Relaxed structures: SrCuO2

In SrCuO2, one Sr atom in 8 was replaced by Na, Y or La. All runs used one cell of 32 atoms, in which the atoms and the lattice relaxed.

SrCuO2 (Cmcm), relaxed in r2SCAN:
{"group": "Cmcm", "cell": {"a": 3.597, "b": 16.179, "c": 3.918}, "sites": [["Cu", "4c", 0, 0.4373, 0.25], ["O", "4c", 0, 0.3206, 0.25], ["O", "4c", 0, 0.446, 0.75], ["Sr", "4c", 0, 0.1673, 0.25]]}

SrCuO2 (Cmcm), relaxed in PBEsol:
{"group": "Cmcm", "cell": {"a": 3.576, "b": 16.071, "c": 3.901}, "sites": [["Cu", "4c", 0, 0.4368, 0.75], ["O", "4c", 0, 0.3199, 0.75], ["O", "4c", 0, 0.446, 0.25], ["Sr", "4c", 0, 0.1674, 0.75]]}

Na substituting for Sr in SrCuO2 (Cmcm), 1 in 8, relaxed in r2SCAN:
32
Lattice="0 0 7.7686 7.1626 -0.0021 -3.8843 1.7884 8.0753 -3.8843" pbc="T T T"
Sr 7.216 2.697 -4.855
O 7.162 5.195 -4.855
Cu 7.136 7.075 -4.855
O 5.408 2.869 -2.958
Cu 5.33 1.005 -2.906
Sr 1.805 5.333 -2.89
Sr 5.354 5.314 -2.89
O 3.602 7.214 -2.913
O 7.139 7.192 -2.918
O 1.825 0.89 -0.971
O 5.336 0.874 -0.971
Na 3.58 2.707 -0.971
Sr 7.106 2.694 -0.971
O 3.579 5.233 -0.971
O 7.158 5.187 -0.971
Cu 3.593 7.097 -0.971
Cu 7.154 7.063 -0.971
Sr 1.805 5.333 0.948
Sr 5.354 5.314 0.948
Cu 1.832 1.025 0.961
Cu 5.33 1.005 0.964
O 1.751 2.888 1.012
O 5.408 2.869 1.016
O 3.602 7.214 0.971
O 7.139 7.192 0.976
O 1.808 0.892 2.913
O 5.357 0.863 2.913
Sr 3.583 2.726 2.913
O 3.581 5.207 2.913
Cu 3.599 7.091 2.913
O 1.751 2.888 4.814
Cu 1.832 1.025 4.865

Na substituting for Sr in SrCuO2 (Cmcm), 1 in 8, relaxed in PBEsol:
32
Lattice="0 0 7.7417 7.132 -0.0018 -3.8709 1.781 8.0218 -3.8709" pbc="T T T"
Sr 7.183 2.681 -4.839
O 7.135 5.149 -4.839
Cu 7.111 7.021 -4.839
O 5.391 2.863 -2.953
Cu 5.313 1.005 -2.897
Sr 1.796 5.298 -2.88
Sr 5.332 5.281 -2.881
O 7.11 7.143 -2.907
O 3.585 7.164 -2.904
O 1.809 0.882 -0.968
O 5.321 0.868 -0.968
Na 3.565 2.694 -0.968
Sr 7.077 2.679 -0.968
O 7.125 5.142 -0.968
O 3.564 5.188 -0.968
Cu 3.577 7.044 -0.968
Cu 7.124 7.01 -0.968
Sr 1.796 5.298 0.945
Sr 5.332 5.281 0.946
Cu 1.819 1.024 0.959
Cu 5.313 1.005 0.961
O 1.739 2.88 1.014
O 5.391 2.863 1.018
O 7.11 7.143 0.972
O 3.585 7.164 0.968
O 1.798 0.888 2.903
O 5.336 0.859 2.903
Sr 3.568 2.707 2.903
O 3.566 5.159 2.903
Cu 3.579 7.034 2.903
Cu 1.819 1.024 4.847
O 1.739 2.88 4.793

Y substituting for Sr in SrCuO2 (Cmcm), 1 in 8, relaxed in r2SCAN:
32
Lattice="0 0 7.8839 7.0987 -0.0048 -3.9419 1.7693 8.0209 -3.9419" pbc="T T T"
Sr 7.141 2.641 -4.927
O 7.07 5.101 -4.927
Cu 7.025 7.017 -4.927
Sr 1.775 5.364 -2.957
O 3.568 7.127 -2.951
Cu 5.221 0.993 -2.945
Sr 5.32 5.338 -2.949
O 7.081 7.137 -2.943
O 5.17 2.884 -2.803
O 1.968 0.928 -0.985
O 5.13 0.915 -0.985
Sr 7.061 2.641 -0.985
Y 3.543 2.714 -0.985
O 3.543 5.004 -0.985
O 7.126 5.108 -0.985
Cu 3.544 6.999 -0.985
Cu 7.109 7.026 -0.985
O 1.911 2.89 0.846
O 5.17 2.884 0.832
Cu 1.872 0.99 0.985
Cu 5.221 0.993 0.974
Sr 5.32 5.338 0.978
Sr 1.775 5.364 0.986
O 3.568 7.127 0.98
O 7.081 7.137 0.972
O 1.757 0.911 2.956
O 5.335 0.918 2.956
Sr 3.544 2.709 2.956
O 3.545 5.145 2.956
Cu 3.612 7.038 2.956
Cu 1.872 0.99 4.928
O 1.911 2.89 5.067

Y substituting for Sr in SrCuO2 (Cmcm), 1 in 8, relaxed in PBEsol:
32
Lattice="0 0 7.8549 7.0586 -0.0039 -3.9275 1.7603 7.9623 -3.9275" pbc="T T T"
Sr 7.107 2.621 -4.909
O 7.03 5.054 -4.909
Cu 6.984 6.958 -4.909
Cu 5.184 0.993 -2.936
Sr 1.765 5.325 -2.948
Sr 5.291 5.299 -2.938
O 3.549 7.075 -2.938
O 7.04 7.083 -2.934
O 5.138 2.873 -2.789
O 1.958 0.926 -0.982
O 5.103 0.909 -0.982
Sr 7.018 2.619 -0.982
Y 3.525 2.696 -0.982
O 3.523 4.966 -0.982
O 7.088 5.06 -0.982
Cu 3.526 6.938 -0.982
Cu 7.068 6.968 -0.982
O 1.901 2.88 0.841
O 5.138 2.873 0.825
Cu 1.869 0.991 0.982
Cu 5.184 0.993 0.972
Sr 1.765 5.325 0.984
Sr 5.291 5.299 0.975
O 3.549 7.075 0.974
O 7.04 7.083 0.97
O 1.75 0.899 2.946
O 5.304 0.913 2.946
Sr 3.524 2.69 2.946
O 3.526 5.099 2.946
Cu 3.595 6.983 2.946
Cu 1.869 0.991 4.91
O 1.901 2.88 5.051

La substituting for Sr in SrCuO2 (Cmcm), 1 in 8, relaxed in r2SCAN:
32
Lattice="0 0 7.9234 7.168 -0.0008 -3.9617 1.7911 8.0533 -3.9617" pbc="T T T"
O 7.16 5.148 -4.952
Cu 7.156 7.053 -4.952
Cu 5.353 0.997 -2.975
Sr 5.384 5.387 -2.984
O 3.584 7.15 -2.975
O 7.168 7.169 -2.964
O 5.312 2.901 -2.911
O 1.85 0.904 -0.99
O 5.321 0.907 -0.99
La 3.581 2.694 -0.99
Sr 7.184 2.683 -0.99
O 3.581 5.083 -0.99
O 7.178 5.152 -0.99
Cu 3.578 7.032 -0.99
Cu 7.169 7.058 -0.99
O 1.854 2.894 0.935
O 5.312 2.901 0.93
Cu 1.814 0.984 1.001
Cu 5.353 0.997 0.995
Sr 1.783 5.389 1.007
Sr 5.384 5.387 1.004
O 3.584 7.15 0.994
O 7.168 7.169 0.983
O 1.78 0.892 2.971
O 5.384 0.906 2.971
Sr 3.581 2.695 2.971
Sr 7.157 2.682 2.971
O 3.582 5.158 2.971
Cu 3.599 7.052 2.971
Cu 1.814 0.984 4.941
Sr 1.783 5.389 4.936
O 1.854 2.894 5.007

La substituting for Sr in SrCuO2 (Cmcm), 1 in 8, relaxed in PBEsol:
32
Lattice="0 0 7.891 7.1241 -0.0007 -3.9455 1.7803 7.9937 -3.9455" pbc="T T T"
O 7.115 5.099 -4.932
Cu 7.111 6.994 -4.932
Cu 5.313 0.997 -2.963
Sr 5.351 5.345 -2.973
O 3.564 7.097 -2.956
O 7.123 7.114 -2.953
O 5.276 2.889 -2.895
O 1.84 0.899 -0.986
O 5.286 0.9 -0.986
La 3.559 2.676 -0.986
Sr 7.137 2.661 -0.986
O 3.559 5.038 -0.986
O 7.136 5.102 -0.986
Cu 3.556 6.972 -0.986
Cu 7.125 6.999 -0.986
O 1.846 2.883 0.927
O 5.276 2.889 0.923
Cu 1.81 0.985 0.995
Cu 5.313 0.997 0.99
Sr 1.772 5.348 1.004
Sr 5.351 5.345 1
O 3.564 7.097 0.984
O 7.123 7.114 0.98
O 1.771 0.885 2.959
O 5.349 0.901 2.959
Sr 3.559 2.677 2.959
Sr 7.115 2.661 2.959
O 3.56 5.111 2.959
Cu 3.578 6.996 2.959
Cu 1.81 0.985 4.923
Sr 1.772 5.348 4.914
O 1.846 2.883 4.991
